Relaxed structures: V5BGe3

In V5BGe3, one V atom in 20 (8-fold site) was replaced by Ti or Cr. All runs used one cell of 36 atoms, in which the atoms and the lattice relaxed.

V5BGe3 (P63/mcm), relaxed in r2SCAN:
{"group": "P6_3/mcm", "cell": {"a": 7.302, "c": 4.905}, "sites": [["B", "2b", 0, 0, 0], ["Ge", "6g", 0, 0.3996, 0.75], ["V", "4d", "1/3", "2/3", 0], ["V", "6g", 0, 0.2435, 0.25]]}

V5BGe3 (P63/mcm), relaxed in PBEsol:
{"group": "P6_3/mcm", "cell": {"a": 7.264, "c": 4.878}, "sites": [["B", "2b", 0, 0, 0], ["Ge", "6g", 0, 0.399, 0.75], ["V", "4d", "1/3", "2/3", 0], ["V", "6g", 0, 0.2439, 0.25]]}

V5BGe3 (P63/mcm), relaxed in HSE06:
{"group": "P6_3/mcm", "cell": {"a": 7.265, "c": 4.872}, "sites": [["B", "2b", 0, 0, 0], ["Ge", "6g", 0, 0.3995, 0.75], ["V", "4d", "1/3", "2/3", 0], ["V", "6g", 0, 0.244, 0.25]]}

V5BGe3 (P63/mcm), relaxed in HSE12s:
{"group": "P6_3/mcm", "cell": {"a": 7.244, "c": 4.859}, "sites": [["B", "2b", 0, 0, 0], ["Ge", "6g", 0, 0.3993, 0.75], ["V", "4d", "1/3", "2/3", 0], ["V", "6g", 0, 0.2443, 0.25]]}

Ti substituting for V (8-fold site) in V5BGe3 (P63/mcm), 1 in 20, relaxed in r2SCAN:
{"group": "P312", "cell": {"a": 7.313, "c": 9.851}, "sites": [["B", "1a", 0, 0, 0], ["B", "1b", 0, 0, 0.5], ["B", "2g", 0, 0, 0.2507], ["Ge", "6l", 0.4, 0.0006, 0.3755], ["Ge", "6l", 0.4001, 0.0023, 0.8724], ["Ti", "1c", "1/3", "2/3", 0], ["V", "1d", "1/3", "2/3", 0.5], ["V", "1e", "2/3", "1/3", 0], ["V", "1f", "2/3", "1/3", 0.5], ["V", "2h", "1/3", "2/3", 0.253], ["V", "2i", "2/3", "1/3", 0.2506], ["V", "6l", 0.0005, 0.2433, 0.6242], ["V", "6l", 0.0012, 0.2439, 0.1252]]}

Ti substituting for V (8-fold site) in V5BGe3 (P63/mcm), 1 in 20, relaxed in PBEsol:
{"group": "P312", "cell": {"a": 7.275, "c": 9.792}, "sites": [["B", "1a", 0, 0, 0], ["B", "1b", 0, 0, 0.5], ["B", "2g", 0, 0, 0.2505], ["Ge", "6l", 0.3993, 0.0005, 0.3754], ["Ge", "6l", 0.3994, 0.0023, 0.8726], ["Ti", "1c", "1/3", "2/3", 0], ["V", "1d", "1/3", "2/3", 0.5], ["V", "1e", "2/3", "1/3", 0], ["V", "1f", "2/3", "1/3", 0.5], ["V", "2h", "1/3", "2/3", 0.2527], ["V", "2i", "2/3", "1/3", 0.2507], ["V", "6l", 0.0003, 0.2437, 0.6242], ["V", "6l", 0.0012, 0.2444, 0.1251]]}

Ti substituting for V (8-fold site) in V5BGe3 (P63/mcm), 1 in 20, relaxed in HSE06:
{"group": "P312", "cell": {"a": 7.277, "c": 9.783}, "sites": [["B", "1a", 0, 0, 0], ["B", "1b", 0, 0, 0.5], ["B", "2g", 0, 0, 0.2506], ["Ge", "6l", 0.4, 0.0024, 0.8725], ["Ge", "6l", 0.4, 0.0007, 0.3754], ["Ti", "1c", "1/3", "2/3", 0], ["V", "1d", "1/3", "2/3", 0.5], ["V", "1e", "2/3", "1/3", 0], ["V", "1f", "2/3", "1/3", 0.5], ["V", "2h", "1/3", "2/3", 0.2532], ["V", "2i", "2/3", "1/3", 0.2505], ["V", "6l", 0.0008, 0.2441, 0.6241], ["V", "6l", 0.0016, 0.2447, 0.1251]]}

Ti substituting for V (8-fold site) in V5BGe3 (P63/mcm), 1 in 20, relaxed in HSE12s:
{"group": "P312", "cell": {"a": 7.257, "c": 9.758}, "sites": [["B", "1a", 0, 0, 0], ["B", "1b", 0, 0, 0.5], ["B", "2g", 0, 0, 0.2515], ["Ge", "6l", 0.3997, 0.0024, 0.8726], ["Ge", "6l", 0.3998, 0.0007, 0.3754], ["Ti", "1c", "1/3", "2/3", 0], ["V", "1d", "1/3", "2/3", 0.5], ["V", "1e", "2/3", "1/3", 0], ["V", "1f", "2/3", "1/3", 0.5], ["V", "2h", "1/3", "2/3", 0.2534], ["V", "2i", "2/3", "1/3", 0.2504], ["V", "6l", 0.0008, 0.2447, 0.624], ["V", "6l", 0.0014, 0.2447, 0.1253]]}

Cr substituting for V (8-fold site) in V5BGe3 (P63/mcm), 1 in 20, relaxed in r2SCAN:
{"group": "P312", "cell": {"a": 7.295, "c": 9.79}, "sites": [["B", "1a", 0, 0, 0], ["B", "1b", 0, 0, 0.5], ["B", "2g", 0, 0, 0.2498], ["Cr", "1c", "1/3", "2/3", 0], ["Ge", "6l", 0.0002, 0.3997, 0.3748], ["Ge", "6l", 0.0021, 0.4012, 0.877], ["V", "1d", "1/3", "2/3", 0.5], ["V", "1e", "2/3", "1/3", 0], ["V", "1f", "2/3", "1/3", 0.5], ["V", "2h", "1/3", "2/3", 0.2488], ["V", "2i", "2/3", "1/3", 0.2497], ["V", "6l", 0.2435, 0.0013, 0.1253], ["V", "6l", 0.2439, 0.0002, 0.6255]]}

Cr substituting for V (8-fold site) in V5BGe3 (P63/mcm), 1 in 20, relaxed in PBEsol:
{"group": "P312", "cell": {"a": 7.258, "c": 9.734}, "sites": [["B", "1a", 0, 0, 0], ["B", "1b", 0, 0, 0.5], ["B", "2g", 0, 0, 0.25], ["Cr", "1c", "1/3", "2/3", 0], ["Ge", "6l", 0.0002, 0.3991, 0.3748], ["Ge", "6l", 0.002, 0.4006, 0.8768], ["V", "1d", "1/3", "2/3", 0.5], ["V", "1e", "2/3", "1/3", 0], ["V", "1f", "2/3", "1/3", 0.5], ["V", "2h", "1/3", "2/3", 0.2489], ["V", "2i", "2/3", "1/3", 0.2497], ["V", "6l", 0.2438, 0.0012, 0.1253], ["V", "6l", 0.2443, 0.0002, 0.6255]]}

Cr substituting for V (8-fold site) in V5BGe3 (P63/mcm), 1 in 20, relaxed in HSE06:
{"group": "P312", "cell": {"a": 7.257, "c": 9.724}, "sites": [["B", "1a", 0, 0, 0], ["B", "1b", 0, 0, 0.5], ["B", "2g", 0, 0, 0.2494], ["Cr", "1c", "1/3", "2/3", 0], ["Ge", "6l", 0.0002, 0.3996, 0.3748], ["Ge", "6l", 0.0026, 0.4014, 0.8772], ["V", "1d", "1/3", "2/3", 0.5], ["V", "1e", "2/3", "1/3", 0], ["V", "1f", "2/3", "1/3", 0.5], ["V", "2h", "1/3", "2/3", 0.2489], ["V", "2i", "2/3", "1/3", 0.2499], ["V", "6l", 0.2443, 0.002, 0.1255], ["V", "6l", 0.2444, 0.0002, 0.6256]]}

Cr substituting for V (8-fold site) in V5BGe3 (P63/mcm), 1 in 20, relaxed in HSE12s:
{"group": "P312", "cell": {"a": 7.236, "c": 9.7}, "sites": [["B", "1a", 0, 0, 0], ["B", "1b", 0, 0, 0.5], ["B", "2g", 0, 0, 0.248], ["Cr", "1c", "1/3", "2/3", 0], ["Ge", "6l", 0.0029, 0.4014, 0.877], ["Ge", "6l", 0.3994, 0, 0.3749], ["V", "1d", "1/3", "2/3", 0.5], ["V", "1e", "2/3", "1/3", 0], ["V", "1f", "2/3", "1/3", 0.5], ["V", "2h", "1/3", "2/3", 0.2494], ["V", "2i", "2/3", "1/3", 0.25], ["V", "6l", 0.0001, 0.2443, 0.6257], ["V", "6l", 0.2449, 0.0021, 0.1254]]}
